Cs4Rb2Fe2O5 (C2/m)

The starting structure is Materials Project mp-1213695.

Method
VASP relaxed the atoms and the lattice in PBE+U, with PBE PAW potentials (O, Fe_pv, Rb_sv, Cs_sv), a 520 eV cutoff, Gaussian smearing of 0.05 eV, U = 5.3 eV on Fe d and 4×4×3 k-points along the computed cell's own vectors. r2SCAN was run once at that geometry, with no U, from the same starting spins. The spins are collinear and spin–orbit coupling is left out, so no moment has an orbital part. An atom's moment is the part within a sphere round it, so the atoms' moments needn't add up to the cell's. In a test, such moments on V to Ni lay typically 0.2 to 0.4 μB from measured ordered moments. In a test, a search of spin orders like the one below ended with antiparallel spins for three in four known antiferromagnets, and with parallel ones for seven in eight ferromagnets.

Computing times, on virtual CPUs of a shared server
Method | k-points | Work | Runs | Total CPU time
PBE+U (VASP) | 4×4×3 | 1 cell of 13 atoms, relaxed | 8 | 3.2 h
r2SCAN (VASP) | 4×4×3 | 1 cell of 13 atoms, fixed geometry | 1 | 40 min
A total includes any relaxation, mostly from another method's geometry, and further runs for band edges, spin states, other properties or references, whose cells and meshes can differ.

The PBE+U formation energy is against the pure elements, each relaxed by the same method but with no U on Fe. It includes the fitted corrections of Wang et al. (2021) that the Materials Project uses: −0.687 eV for each O and −2.256 eV for each Fe. In a test on known compounds, such values lay typically 0.05 eV per atom from measured enthalpies, and over 0.18 in one case of ten. It doesn't show whether the crystal is stable against other compounds.

Structure
The crystal is monoclinic (C2/m). Its 13-atom cell in extended XYZ format, in Å:
13
Lattice="3.685 -6.209 -0.0051 3.685 6.209 -0.0051 -0.4447 0 7.2864" pbc="T T T"
O 0 0 0
O 4.915 1.648 5.196
O 2.01 -1.648 2.08
O 2.01 1.648 2.08
O 4.915 -1.648 5.196
Fe 5.589 0 5.87
Fe 1.336 0 1.406
Rb 3.463 -3.468 3.638
Rb 3.463 3.468 3.638
Cs 2.202 0 4.985
Cs 4.723 0 2.291
Cs 3.685 -3.192 -0.005
Cs 3.685 3.192 -0.005

Spin moments in μB, in the same order of atoms:
PBE+U: 0.00 0.08 −0.08 −0.08 0.08 3.65 −3.65 0.00 0.00 0.00 0.00 0.00 0.00
r2SCAN: 0.00 0.15 −0.15 −0.15 0.15 3.48 −3.48 0.00 0.00 0.00 0.00 0.00 0.00

Results
Net spin moment of the 13-atom cell: PBE+U gives 0.00 μB, r2SCAN gives 0.00 μB
Formation energy: PBE+U gives −1.442 eV/atom
Volume: PBE+U gives 25.65 Å³ per atom

In PBE+U the state given has antiparallel spins that cancel, and a gap at the computed k-points. Its spins started with sizes of 5 μB on Fe. The crystal was first relaxed from a start with parallel spins, and two other patterns of signs were then tried at that geometry. The lower lay 36 meV per atom of Fe below the first state, so it was relaxed in its turn and is the one given. The first had parallel spins, with a net moment of 8.00 μB for this cell. An order that wasn't tried may lie lower. The relaxation kept the symmetry of the atoms and their starting spins. Any distortions of under 0.02 Å were then averaged out.